Relaxed structures: HfNi4As2

Films of HfNi4As2 with (001) faces were cut to different thicknesses. Each has the bulk's composition, and bare surfaces. Indices refer to the conventional cell of the ordered crystal (P42/mnm). The in-plane lattice was held at the bulk's, and all atoms relaxed.

HfNi4As2 (P42/mnm), relaxed in PBE:
{"group": "P4_2/mnm", "cell": {"a": 7.065, "c": 3.76}, "sites": [["As", "4g", 0.2166, 0.7834, 0], ["Hf", "2b", 0, 0, 0.5], ["Ni", "8i", 0.0903, 0.3434, 0]]}

The (001) surface of HfNi4As2 (P42/mnm), 3.8 Å film, relaxed in PBE:
14
Lattice="7.0649 0 0 0 7.0649 0 0 0 14.8801" pbc="T T F"
As 5.468 1.597 6.137
As 1.597 5.468 6.137
Ni 2.301 0.582 6.713
Ni 0.582 2.301 6.713
Ni 6.483 4.764 6.713
Ni 4.764 6.483 6.713
Hf 3.532 3.532 7.078
Hf 0 0 7.802
Ni 4.114 1.232 8.167
Ni 5.833 2.95 8.167
Ni 1.232 4.114 8.167
Ni 2.95 5.833 8.167
As 1.936 1.936 8.743
As 5.129 5.129 8.743

The (001) surface of HfNi4As2 (P42/mnm), 5.6 Å film, relaxed in PBE:
21
Lattice="7.0649 0 0 0 7.0649 0 0 0 16.7603" pbc="T T F"
As 5.462 1.603 6.31
As 1.603 5.462 6.31
Ni 2.417 0.599 6.629
Ni 0.599 2.417 6.629
Ni 6.465 4.648 6.629
Ni 4.648 6.465 6.629
Hf 3.532 3.532 6.758
Hf 0 0 8.38
Ni 4.221 1.108 8.38
As 2.012 2.012 8.38
Ni 5.957 2.844 8.38
Ni 1.108 4.221 8.38
As 5.053 5.053 8.38
Ni 2.844 5.957 8.38
Hf 3.532 3.532 10.003
Ni 2.417 0.599 10.131
Ni 0.599 2.417 10.131
Ni 6.465 4.648 10.131
Ni 4.648 6.465 10.131
As 5.462 1.603 10.451
As 1.603 5.462 10.451

The (001) surface of HfNi4As2 (P42/mnm), 7.5 Å film, relaxed in PBE:
28
Lattice="7.0649 0 0 0 7.0649 0 0 0 18.6404" pbc="T T F"
As 5.437 1.628 6.282
As 1.628 5.437 6.282
Ni 2.399 0.619 6.644
Ni 0.619 2.399 6.644
Ni 6.446 4.666 6.644
Ni 4.666 6.446 6.644
Hf 3.532 3.532 6.8
Hf 0 0 8.06
Ni 4.198 1.097 8.373
As 2.034 2.034 8.44
Ni 5.968 2.867 8.373
Ni 1.097 4.198 8.373
As 5.031 5.031 8.44
Ni 2.867 5.968 8.373
As 5.566 1.499 10.2
As 1.499 5.566 10.2
Ni 2.435 0.666 10.268
Ni 0.666 2.435 10.268
Ni 6.399 4.629 10.268
Ni 4.629 6.399 10.268
Hf 3.532 3.532 10.581
Hf 0 0 11.841
Ni 4.152 1.133 11.997
Ni 5.932 2.913 11.997
Ni 1.133 4.152 11.997
Ni 2.913 5.932 11.997
As 1.904 1.904 12.358
As 5.161 5.161 12.358

The (001) surface of HfNi4As2 (P42/mnm), 9.4 Å film, relaxed in PBE:
35
Lattice="7.0649 0 0 0 7.0649 0 0 0 20.5205" pbc="T T F"
As 5.442 1.623 6.29
As 1.623 5.442 6.29
Ni 2.395 0.605 6.634
Ni 0.605 2.395 6.634
Ni 6.46 4.67 6.634
Ni 4.67 6.46 6.634
Hf 3.532 3.532 6.811
Hf 0 0 8.108
Ni 4.195 1.114 8.375
As 2.006 2.006 8.418
Ni 5.951 2.87 8.375
Ni 1.114 4.195 8.375
As 5.059 5.059 8.418
Ni 2.87 5.951 8.375
Ni 2.434 0.63 10.26
As 5.555 1.51 10.26
Ni 0.63 2.434 10.26
Hf 3.532 3.532 10.26
Ni 6.435 4.631 10.26
As 1.51 5.555 10.26
Ni 4.631 6.435 10.26
Ni 4.195 1.114 12.146
As 2.006 2.006 12.102
Ni 5.951 2.87 12.146
Ni 1.114 4.195 12.146
As 5.059 5.059 12.102
Ni 2.87 5.951 12.146
Hf 0 0 12.413
Hf 3.532 3.532 13.709
Ni 2.395 0.605 13.886
Ni 0.605 2.395 13.886
Ni 6.46 4.67 13.886
Ni 4.67 6.46 13.886
As 5.442 1.623 14.231
As 1.623 5.442 14.231
